Relaxed structures: GeSiO4

In GeSiO4, every Ge atom was replaced by Ti or Sn. Each began in the structure of GeSiO4, and the atoms and the lattice relaxed within its symmetry.

SnSiO4 (Cmmm), held on the lattice of GeSiO4, relaxed in PBEsol:
{"group": "Cmmm", "cell": {"a": 6.064, "b": 6.13, "c": 2.782}, "sites": [["O", "4h", 0.2231, 0, 0.5], ["O", "4i", 0, 0.3204, 0], ["Si", "2c", 0, 0.5, 0.5], ["Sn", "2a", 0, 0, 0]]}
